Relaxed structures: Mg2CdZnSe4

In Mg2CdZnSe4, one Cd atom in 4 was replaced by Al or Sb. All runs used one cell of 32 atoms, in which the atoms and the lattice relaxed.

Mg2CdZnSe4 (P3m1), relaxed in r2SCAN+D3(BJ) (our DFT code):
{"group": "P3m1", "cell": {"a": 4.164, "c": 13.639}, "sites": [["Cd", "1c", "2/3", "1/3", 0.2515], ["Mg", "1b", "1/3", "2/3", 0.9966], ["Mg", "1c", "2/3", "1/3", 0.7462], ["Se", "1b", "1/3", "2/3", 0.3249], ["Se", "1b", "1/3", "2/3", 0.8088], ["Se", "1c", "2/3", "1/3", 0.0583], ["Se", "1c", "2/3", "1/3", 0.5576], ["Zn", "1b", "1/3", "2/3", 0.5042]]}

Mg2CdZnSe4 (P3m1), relaxed in HISS (our DFT code):
{"group": "P3m1", "cell": {"a": 4.181, "c": 13.67}, "sites": [["Cd", "1a", 0, 0, 0.7479], ["Mg", "1a", 0, 0, 0.2537], ["Mg", "1c", "2/3", "1/3", 0.0029], ["Se", "1a", 0, 0, 0.4426], ["Se", "1a", 0, 0, 0.941], ["Se", "1c", "2/3", "1/3", 0.191], ["Se", "1c", "2/3", "1/3", 0.6762], ["Zn", "1c", "2/3", "1/3", 0.4964]]}

Al substituting for Cd in Mg2CdZnSe4 (P3m1), 1 in 4, relaxed in r2SCAN (our DFT code):
{"group": "P3m1", "cell": {"a": 8.383, "c": 13.656}, "sites": [["Al", "1a", 0, 0, 0.2578], ["Cd", "3d", 0.0026, 0.5013, 0.2506], ["Mg", "1a", 0, 0, 0.7465], ["Mg", "1b", "1/3", "2/3", 0.9924], ["Mg", "3d", 0.3327, 0.1663, 0.9992], ["Mg", "3d", 0.501, 0.0019, 0.7451], ["Se", "1a", 0, 0, 0.0763], ["Se", "1a", 0, 0, 0.5582], ["Se", "1b", "1/3", "2/3", 0.3258], ["Se", "1b", "1/3", "2/3", 0.8047], ["Se", "3d", 0.0019, 0.5009, 0.0565], ["Se", "3d", 0.3129, 0.1565, 0.3189], ["Se", "3d", 0.3318, 0.1659, 0.8108], ["Se", "3d", 0.5012, 0.0024, 0.5549], ["Zn", "1b", "1/3", "2/3", 0.5071], ["Zn", "3d", 0.3303, 0.1652, 0.5054]]}

Al substituting for Cd in Mg2CdZnSe4 (P3m1), 1 in 4, relaxed in PBEsol (our DFT code):
{"group": "P3m1", "cell": {"a": 8.344, "c": 13.605}, "sites": [["Al", "1a", 0, 0, 0.2589], ["Cd", "3d", 0.0038, 0.5019, 0.2508], ["Mg", "1a", 0, 0, 0.7454], ["Mg", "1b", "1/3", "2/3", 0.9924], ["Mg", "3d", 0.3321, 0.1661, 0.9998], ["Mg", "3d", 0.5012, 0.0024, 0.7444], ["Se", "1a", 0, 0, 0.0773], ["Se", "1a", 0, 0, 0.5563], ["Se", "1b", "1/3", "2/3", 0.3262], ["Se", "1b", "1/3", "2/3", 0.8043], ["Se", "3d", 0.0021, 0.501, 0.0581], ["Se", "3d", 0.3161, 0.158, 0.3191], ["Se", "3d", 0.3317, 0.1658, 0.811], ["Se", "3d", 0.5012, 0.0024, 0.5537], ["Zn", "1b", "1/3", "2/3", 0.5075], ["Zn", "3d", 0.3308, 0.1654, 0.5048]]}

Al substituting for Cd in Mg2CdZnSe4 (P3m1), 1 in 4, relaxed in r2SCAN+D3(BJ) (our DFT code):
{"group": "P3m1", "cell": {"a": 8.336, "c": 13.582}, "sites": [["Al", "1a", 0, 0, 0.2581], ["Cd", "3d", 0.0022, 0.5011, 0.2504], ["Mg", "1a", 0, 0, 0.7464], ["Mg", "1b", "1/3", "2/3", 0.9921], ["Mg", "3d", 0.3322, 0.1661, 0.9992], ["Mg", "3d", 0.501, 0.0021, 0.745], ["Se", "1a", 0, 0, 0.0764], ["Se", "1a", 0, 0, 0.5581], ["Se", "1b", "1/3", "2/3", 0.326], ["Se", "1b", "1/3", "2/3", 0.8044], ["Se", "3d", 0.0019, 0.501, 0.0564], ["Se", "3d", 0.3133, 0.1567, 0.3193], ["Se", "3d", 0.3318, 0.1659, 0.8108], ["Se", "3d", 0.5012, 0.0024, 0.5549], ["Zn", "1b", "1/3", "2/3", 0.5075], ["Zn", "3d", 0.3305, 0.1652, 0.5055]]}

Al substituting for Cd in Mg2CdZnSe4 (P3m1), 1 in 4, relaxed in HSE06 (VASP):
{"group": "P3m1", "cell": {"a": 8.402, "c": 13.666}, "sites": [["Al", "1a", 0, 0, 0.257], ["Cd", "3d", 0.0029, 0.5015, 0.2498], ["Mg", "1a", 0, 0, 0.7472], ["Mg", "1b", "1/3", "2/3", 0.992], ["Mg", "3d", 0.3329, 0.1665, 0.9992], ["Mg", "3d", 0.501, 0.0019, 0.7461], ["Se", "1a", 0, 0, 0.0756], ["Se", "1a", 0, 0, 0.5592], ["Se", "1b", "1/3", "2/3", 0.3254], ["Se", "1b", "1/3", "2/3", 0.8049], ["Se", "3d", 0.0021, 0.501, 0.0556], ["Se", "3d", 0.3131, 0.1565, 0.3179], ["Se", "3d", 0.3318, 0.1659, 0.8111], ["Se", "3d", 0.5011, 0.0023, 0.5563], ["Zn", "1b", "1/3", "2/3", 0.5078], ["Zn", "3d", 0.3305, 0.1652, 0.5054]]}

Sb substituting for Cd in Mg2CdZnSe4 (P3m1), 1 in 4, spin-polarized, relaxed in r2SCAN (our DFT code):
{"group": "P3m1", "cell": {"a": 8.396, "c": 13.916}, "sites": [["Cd", "3d", 0.0049, 0.5025, 0.244], ["Mg", "1a", 0, 0, 0.749], ["Mg", "1b", "1/3", "2/3", 0.9962], ["Mg", "3d", 0.0024, 0.5012, 0.7455], ["Mg", "3d", 0.3296, 0.1648, 0.9901], ["Sb", "1a", 0, 0, 0.2824], ["Se", "1a", 0, 0, 0.0409], ["Se", "1a", 0, 0, 0.559], ["Se", "1b", "1/3", "2/3", 0.3234], ["Se", "1b", "1/3", "2/3", 0.8105], ["Se", "3d", 0.0041, 0.502, 0.5594], ["Se", "3d", 0.337, 0.1685, 0.8043], ["Se", "3d", 0.361, 0.1805, 0.333], ["Se", "3d", 0.5012, 0.0023, 0.0554], ["Zn", "1b", "1/3", "2/3", 0.5028], ["Zn", "3d", 0.3368, 0.1684, 0.5113]]}

Sb substituting for Cd in Mg2CdZnSe4 (P3m1), 1 in 4, spin-polarized, relaxed in PBEsol (our DFT code):
{"group": "P3m1", "cell": {"a": 8.356, "c": 13.841}, "sites": [["Cd", "3d", 0.0038, 0.5019, 0.246], ["Mg", "1a", 0, 0, 0.7488], ["Mg", "1b", "1/3", "2/3", 0.9976], ["Mg", "3d", 0.003, 0.5015, 0.7443], ["Mg", "3d", 0.3316, 0.1658, 0.9905], ["Sb", "1a", 0, 0, 0.2732], ["Se", "1a", 0, 0, 0.0427], ["Se", "1a", 0, 0, 0.5582], ["Se", "1b", "1/3", "2/3", 0.3228], ["Se", "1b", "1/3", "2/3", 0.8112], ["Se", "3d", 0.0041, 0.502, 0.5574], ["Se", "3d", 0.3373, 0.1687, 0.8046], ["Se", "3d", 0.3557, 0.1778, 0.3328], ["Se", "3d", 0.5013, 0.0026, 0.0575], ["Zn", "1b", "1/3", "2/3", 0.5022], ["Zn", "3d", 0.3357, 0.1678, 0.5123]]}

Sb substituting for Cd in Mg2CdZnSe4 (P3m1), 1 in 4, spin-polarized, relaxed in r2SCAN+D3(BJ) (our DFT code):
{"group": "P3m1", "cell": {"a": 8.346, "c": 13.844}, "sites": [["Cd", "3d", 0.0051, 0.5025, 0.2436], ["Mg", "1a", 0, 0, 0.7486], ["Mg", "1b", "1/3", "2/3", 0.9961], ["Mg", "3d", 0.0026, 0.5013, 0.7454], ["Mg", "3d", 0.3294, 0.1647, 0.9899], ["Sb", "1a", 0, 0, 0.2822], ["Se", "1a", 0, 0, 0.042], ["Se", "1a", 0, 0, 0.5589], ["Se", "1b", "1/3", "2/3", 0.3237], ["Se", "1b", "1/3", "2/3", 0.8106], ["Se", "3d", 0.0042, 0.5021, 0.5595], ["Se", "3d", 0.3368, 0.1684, 0.8043], ["Se", "3d", 0.3617, 0.1808, 0.3332], ["Se", "3d", 0.5013, 0.0025, 0.0551], ["Zn", "1b", "1/3", "2/3", 0.503], ["Zn", "3d", 0.3368, 0.1684, 0.5115]]}

Sb substituting for Cd in Mg2CdZnSe4 (P3m1), 1 in 4, spin-polarized, relaxed in HISS (our DFT code):
{"group": "P3m1", "cell": {"a": 8.387, "c": 13.865}, "sites": [["Cd", "3d", 0.0045, 0.5022, 0.2444], ["Mg", "1a", 0, 0, 0.7501], ["Mg", "1b", "1/3", "2/3", 0.9967], ["Mg", "3d", 0.0024, 0.5012, 0.7457], ["Mg", "3d", 0.3293, 0.1647, 0.9906], ["Sb", "1a", 0, 0, 0.2864], ["Se", "1a", 0, 0, 0.0397], ["Se", "1a", 0, 0, 0.5591], ["Se", "1b", "1/3", "2/3", 0.3221], ["Se", "1b", "1/3", "2/3", 0.8105], ["Se", "3d", 0.0041, 0.5021, 0.5592], ["Se", "3d", 0.3375, 0.1687, 0.8043], ["Se", "3d", 0.3617, 0.1809, 0.3318], ["Se", "3d", 0.5011, 0.0022, 0.056], ["Zn", "1b", "1/3", "2/3", 0.502], ["Zn", "3d", 0.3371, 0.1686, 0.5101]]}

Sb substituting for Cd in Mg2CdZnSe4 (P3m1), 1 in 4, spin-polarized, relaxed in HSE06 (VASP):
{"group": "P3m1", "cell": {"a": 8.42, "c": 13.897}, "sites": [["Cd", "3d", 0.005, 0.5025, 0.2433], ["Mg", "1a", 0, 0, 0.75], ["Mg", "1b", "1/3", "2/3", 0.9959], ["Mg", "3d", 0.0022, 0.5011, 0.7465], ["Mg", "3d", 0.328, 0.164, 0.9903], ["Sb", "1a", 0, 0, 0.2869], ["Se", "1a", 0, 0, 0.042], ["Se", "1a", 0, 0, 0.5598], ["Se", "1b", "1/3", "2/3", 0.3223], ["Se", "1b", "1/3", "2/3", 0.8101], ["Se", "3d", 0.0039, 0.502, 0.5603], ["Se", "3d", 0.3368, 0.1684, 0.8044], ["Se", "3d", 0.362, 0.181, 0.3316], ["Se", "3d", 0.5011, 0.0023, 0.0542], ["Zn", "1b", "1/3", "2/3", 0.5032], ["Zn", "3d", 0.3371, 0.1685, 0.5104]]}
